Ru3Co4Ga (P4/mmm)

This crystal was modelled from Fe3Co4Ga (P4/mmm) by replacing Fe by Ru.

Structure relaxed by PBEsol in the program VASP. Also run on that structure: r2SCAN (GPAW). Relaxed separately: the machine-learned potential MACE-MPA-0.

Computing times, on virtual CPUs of a shared Intel Xeon server
Method | k-points | One run
PBEsol (VASP) | 10×10×7 | not given
r2SCAN (GPAW) | 10×10×7 | 4.4 min on 8 CPUs
MACE-MPA-0 | n/a | under 1 s on 1 CPU
PBEsol+DMFT (w2dynamics) | 14×14×6 | not given
One run is the wall time to compute the 8-atom cell from scratch, at fixed geometry with those k-points, plus any analysis of its bands, orbitals and charges, which differs between methods. DMFT's k-points and times are for primitive cells, which can have fewer atoms, and one run covers its bands and all the iterations of its loop.

The cell's proportions changed by 42% as it relaxed. The properties listed below are for a state with no moment on Co. The density of states is a broadened average over interpolated bands, and can be 20% or more from the value at the Fermi level itself.

data_Ru3Co4Ga
_symmetry_space_group_name_H-M 'P4/mmm'
_symmetry_Int_Tables_number 123
_cell_length_a 3.602
_cell_length_b 3.602
_cell_length_c 7.23
_cell_angle_alpha 90
_cell_angle_beta 90
_cell_angle_gamma 90
loop_
_atom_site_label
_atom_site_fract_x
_atom_site_fract_y
_atom_site_fract_z
Ru1 0 0 0
Ru2 0 0 0.5
Ru3 0.5 0.5 0
Co1 0 0.5 0.243
Ga1 0.5 0.5 0.5

Property | Method and value
Formation energy (eV/atom) | PBEsol gives 0.061, MACE-MPA-0 gives 0.062
Volume per atom (Å³) | PBEsol gives 11.73, MACE-MPA-0 gives 12.45
Bulk modulus (GPa) | MACE-MPA-0 gives 215
Density of states at E_F (states/eV per atom) | PBEsol gives 1.35, r2SCAN gives 1.23

It has no band gap in PBEsol, and the states at the Fermi level are mainly Co d and Ru d. Dynamical mean-field theory (PBEsol+DMFT in w2dynamics; U = 7.3 eV and J = 0.88 eV on Co d; U = 4.7 eV and J = 0.62 eV on Ru d) describes the paramagnet at 600 K. Such results depend on U and J. The paramagnet is a Fermi liquid. It has a mass enhancement of 1.5 and no large unscreened d moment.

At 0 K, MACE-MPA-0 finds no imaginary vibration in a supercell of 32 atoms. In PBEsol it is unstable against its elements.